Relaxed structures: LaYTa2O8

One point defect at a time was put into LaYTa2O8: O vacancy (site 1 of 4); Ta vacancy (site 1 of 2); Ta vacancy (site 2 of 2). The perfect cell has 24 atoms. Its lattice was held, and the atoms relaxed.

A neutral O vacancy (site 1 of 4) in LaYTa2O8 (C2), 24-atom cell, relaxed in PBEsol (VASP):
23
Lattice="-0.2599 -5.563 -3.9194 -0.2599 5.563 -3.9194 7.0521 0 0.04" pbc="T T T"
O 4.565 0.29 -7.554
O 6.644 -0.357 -5.98
La 1.38 1.48 -5.889
Ta 4.921 1.074 -5.82
O 0.05 -3.231 -5.468
O 3.556 2.309 -5.443
O 4.679 -2.241 -4.261
O 1.152 3.26 -4.221
O 1.548 -5.267 -4.064
O 5.062 0.32 -4.032
Y -0.231 -1.479 -3.941
Ta 3.292 -1.066 -3.865
Y 3.287 4.051 -3.913
Ta -0.23 4.46 -3.919
O 1.877 -2.271 -3.655
O 1.444 0.337 -3.745
O 5.412 3.258 -3.619
O 6.505 -3.225 -2.379
O 2.977 2.356 -2.368
O 3.389 -0.325 -2.048
Ta 1.659 1.076 -1.953
La 5.161 1.491 -1.899
O 6.895 -0.367 -1.75

A neutral Ta vacancy (site 1 of 2) in LaYTa2O8 (C2), 24-atom cell, spin-polarized, relaxed in PBEsol (VASP):
23
Lattice="-0.2599 -5.563 -3.9194 -0.2599 5.563 -3.9194 7.0521 0 0.04" pbc="T T T"
O -0.336 -0.364 -6.056
O 3.33 -0.195 -6.028
La 1.415 1.472 -5.904
Ta 4.89 1.066 -5.751
O 0.066 -3.207 -5.373
O 3.571 2.359 -5.39
O 1.127 3.235 -4.25
O 4.821 -2.49 -3.961
O 5.298 0.422 -4.034
Y -0.26 -1.37 -3.919
Y 3.266 4.011 -3.899
Ta -0.26 4.441 -3.919
O 1.711 -2.49 -3.838
O 1.234 0.422 -3.764
O 5.022 -5.297 -3.703
O 5.405 3.235 -3.548
O 6.466 -3.207 -2.426
O 2.961 2.359 -2.409
Ta 1.642 1.066 -2.048
La 5.117 1.472 -1.895
O 3.203 -0.195 -1.771
O 6.868 -0.364 -1.743
O 1.77 0.266 -0.176

A neutral Ta vacancy (site 2 of 2) in LaYTa2O8 (C2), 24-atom cell, spin-polarized, relaxed in PBEsol (VASP):
23
Lattice="-0.2599 -5.563 -3.9194 -0.2599 5.563 -3.9194 7.0521 0 0.04" pbc="T T T"
La 1.341 1.522 -5.986
O 6.551 -0.337 -5.838
Ta 4.858 1.109 -5.826
O 3.075 -0.329 -5.625
O 3.518 2.376 -5.437
O 1.023 3.231 -4.257
O 4.655 -2.265 -4.213
O 4.999 0.392 -3.992
Y 3.188 4.189 -3.964
O 1.447 -5.419 -3.877
Ta -0.215 4.581 -3.908
Ta 3.293 -1.044 -3.825
O 4.822 -5.158 -3.661
O 1.728 -2.099 -3.682
Y 6.658 -1.285 -3.649
O 1.562 0.557 -3.565
O 5.372 3.35 -3.401
O 1.593 1.438 -2.481
O 2.69 2.178 -2.459
O 6.445 -3.205 -2.417
O 3.603 -0.451 -2.037
La 5.047 1.481 -1.896
O 6.621 -0.343 -1.71
